Relaxed structures: MgCd3Te4

In MgCd3Te4, a fraction x of the Te atoms was replaced by S. Every composition used one cell of 8 atoms with 4 of these sites, and the atoms and the lattice relaxed.

MgCd3Te4 (I-42m), relaxed in OFR2 (VASP):
{"group": "I-42m", "cell": {"a": 6.469, "c": 12.935}, "sites": [["Cd", "2b", 0, 0, 0.5], ["Cd", "4d", 0, 0.5, 0.25], ["Mg", "2a", 0, 0, 0], ["Te", "8i", 0.2471, 0.2471, 0.8764]]}

MgCd3Te4 (I-42m), relaxed in r2SCAN+rVV10+SOC (our DFT code):
{"group": "I-42m", "cell": {"a": 6.497, "c": 12.993}, "sites": [["Cd", "2b", 0, 0, 0.5], ["Cd", "4d", 0, 0.5, 0.25], ["Mg", "2a", 0, 0, 0], ["Te", "8i", 0.2472, 0.2472, 0.8763]]}

MgCd3Te4 (I-42m), relaxed in HSEsol (our DFT code):
{"group": "I-42m", "cell": {"a": 6.461, "c": 12.922}, "sites": [["Cd", "2b", 0, 0, 0.5], ["Cd", "4d", 0, 0.5, 0.25], ["Mg", "2a", 0, 0, 0], ["Te", "8i", 0.2481, 0.2481, 0.8759]]}

MgCd3Te4 (I-42m), relaxed in AM05 (SIESTA):
{"group": "I-42m", "cell": {"a": 6.522, "c": 13.055}, "sites": [["Cd", "2b", 0, 0, 0.5], ["Cd", "4d", 0, 0.5, 0.25], ["Mg", "2a", 0, 0, 0], ["Te", "8i", 0.2487, 0.2487, 0.8756]]}

MgCd3Te3S (Cm), relaxed in PBEsol (our DFT code):
{"group": "Cm", "cell": {"a": 8.929, "b": 8.903, "c": 7.699, "beta": 125.38}, "sites": [["Cd", "2a", 0.0134, 0.5, 0.9901], ["Cd", "4b", 0.009, 0.267, 0.5145], ["Mg", "2a", 0.4641, 0.5, 0.9772], ["S", "2a", 0.1271, 0.5, 0.7518], ["Te", "2a", 0.1264, 0, 0.7559], ["Te", "4b", 0.1255, 0.2453, 0.2481]]}

MgCd3Te3S (Cm), relaxed in r2SCAN (our DFT code):
{"group": "Cm", "cell": {"a": 8.996, "b": 8.99, "c": 7.762, "beta": 125.33}, "sites": [["Cd", "2a", 0.4763, 0, 0.9896], ["Cd", "4b", 0.0058, 0.2326, 0.5145], ["Mg", "2a", 0.0125, 0, 0.9784], ["S", "2a", 0.1234, 0, 0.7538], ["Te", "2a", 0.1307, 0.5, 0.7555], ["Te", "4b", 0.1228, 0.2447, 0.2469]]}

MgCd3Te3S (Cm), relaxed in HSEsol (our DFT code):
{"group": "Cm", "cell": {"a": 8.906, "b": 8.888, "c": 7.684, "beta": 125.41}, "sites": [["Cd", "2a", 0.4869, 0, 0.0104], ["Cd", "4b", 0.4913, 0.2328, 0.4856], ["Mg", "2a", 0.0346, 0, 0.0219], ["S", "2a", 0.3717, 0, 0.2475], ["Te", "2a", 0.3742, 0.5, 0.2446], ["Te", "4b", 0.375, 0.2546, 0.7522]]}

MgCd3Te2S2 (Fmm2), relaxed in PBEsol (our DFT code):
{"group": "Fmm2", "cell": {"a": 8.671, "b": 8.69, "c": 12.185}, "sites": [["Cd", "4a", 0, 0, 0.5098], ["Cd", "8b", 0.25, 0.25, 0.2349], ["Mg", "4a", 0, 0, 0.0233], ["S", "8c", 0, 0.2482, 0.1224], ["Te", "8d", 0.2421, 0, 0.8761]]}

MgCd3Te2S2 (Fmm2), relaxed in OFR2 (VASP):
{"group": "Fmm2", "cell": {"a": 8.683, "b": 8.696, "c": 12.163}, "sites": [["Cd", "4a", 0, 0, 0.4903], ["Cd", "8b", 0.25, 0.25, 0.2651], ["Mg", "4a", 0, 0, 0.9774], ["S", "8d", 0.2461, 0, 0.8781], ["Te", "8c", 0, 0.2412, 0.123]]}

MgCd3Te2S2 (Fmm2), relaxed in r2SCAN+rVV10+SOC (our DFT code):
{"group": "Fmm2", "cell": {"a": 8.713, "b": 8.727, "c": 12.189}, "sites": [["Cd", "4a", 0, 0, 0.4894], ["Cd", "8b", 0.25, 0.25, 0.2654], ["Mg", "4a", 0, 0, 0.9776], ["S", "8d", 0.2461, 0, 0.878], ["Te", "8c", 0, 0.2419, 0.1231]]}

MgCd3Te2S2 (Fmm2), relaxed in HSEsol (our DFT code):
{"group": "Fmm2", "cell": {"a": 8.66, "b": 8.667, "c": 12.156}, "sites": [["Cd", "4a", 0, 0, 0.5104], ["Cd", "8b", 0.25, 0.25, 0.235], ["Mg", "4a", 0, 0, 0.0223], ["S", "8c", 0, 0.2474, 0.1224], ["Te", "8d", 0.2426, 0, 0.8763]]}

MgCd3Te2S2 (Fmm2), relaxed in AM05 (SIESTA):
{"group": "Fmm2", "cell": {"a": 8.73, "b": 8.759, "c": 12.284}, "sites": [["Cd", "4a", 0, 0, 0.51], ["Cd", "8b", 0.25, 0.25, 0.2352], ["Mg", "4a", 0, 0, 0.0225], ["S", "8c", 0, 0.2487, 0.1226], ["Te", "8d", 0.2427, 0, 0.876]]}

MgCd3TeS3 (Cm), relaxed in PBEsol (our DFT code):
{"group": "Cm", "cell": {"a": 8.435, "b": 8.427, "c": 7.254, "beta": 125.33}, "sites": [["Cd", "2a", 0.4875, 0, 0.0096], ["Cd", "4b", 0.4899, 0.2674, 0.4846], ["Mg", "2a", 0.0347, 0, 0.023], ["S", "2a", 0.1208, 0, 0.7539], ["S", "4b", 0.1214, 0.2464, 0.2449], ["Te", "2a", 0.1344, 0.5, 0.7546]]}

MgCd3TeS3 (Cm), relaxed in r2SCAN (our DFT code):
{"group": "Cm", "cell": {"a": 8.511, "b": 8.484, "c": 7.305, "beta": 125.27}, "sites": [["Cd", "2a", 0.4877, 0, 0.0103], ["Cd", "4b", 0.4901, 0.2676, 0.4845], ["Mg", "2a", 0.0328, 0, 0.0215], ["S", "2a", 0.1209, 0, 0.7562], ["S", "4b", 0.1217, 0.2444, 0.244], ["Te", "2a", 0.1351, 0.5, 0.7551]]}

MgCd3TeS3 (Cm), relaxed in HSEsol (our DFT code):
{"group": "Cm", "cell": {"a": 8.421, "b": 8.408, "c": 7.238, "beta": 125.32}, "sites": [["Cd", "2a", 0.4878, 0, 0.0102], ["Cd", "4b", 0.4902, 0.2674, 0.4847], ["Mg", "2a", 0.0335, 0, 0.022], ["S", "2a", 0.1209, 0, 0.7545], ["S", "4b", 0.1216, 0.2458, 0.2447], ["Te", "2a", 0.1342, 0.5, 0.7546]]}

MgCd3S4 (I-42m), relaxed in OFR2 (VASP):
{"group": "I-42m", "cell": {"a": 5.787, "c": 11.56}, "sites": [["Cd", "2b", 0, 0, 0.5], ["Cd", "4d", 0, 0.5, 0.25], ["Mg", "2a", 0, 0, 0], ["S", "8i", 0.2423, 0.2423, 0.8785]]}

MgCd3S4 (I-42m), relaxed in r2SCAN+rVV10+SOC (our DFT code):
{"group": "I-42m", "cell": {"a": 5.798, "c": 11.584}, "sites": [["Cd", "2b", 0, 0, 0.5], ["Cd", "4d", 0, 0.5, 0.25], ["Mg", "2a", 0, 0, 0], ["S", "8i", 0.2428, 0.2428, 0.8782]]}

MgCd3S4 (I-42m), relaxed in HSEsol (our DFT code):
{"group": "I-42m", "cell": {"a": 5.769, "c": 11.532}, "sites": [["Cd", "2b", 0, 0, 0.5], ["Cd", "4d", 0, 0.5, 0.25], ["Mg", "2a", 0, 0, 0], ["S", "8i", 0.2439, 0.2439, 0.8778]]}

MgCd3S4 (I-42m), relaxed in AM05 (SIESTA):
{"group": "I-42m", "cell": {"a": 5.82, "c": 11.644}, "sites": [["Cd", "2b", 0, 0, 0.5], ["Cd", "4d", 0, 0.5, 0.25], ["Mg", "2a", 0, 0, 0], ["S", "8i", 0.2449, 0.2449, 0.8774]]}
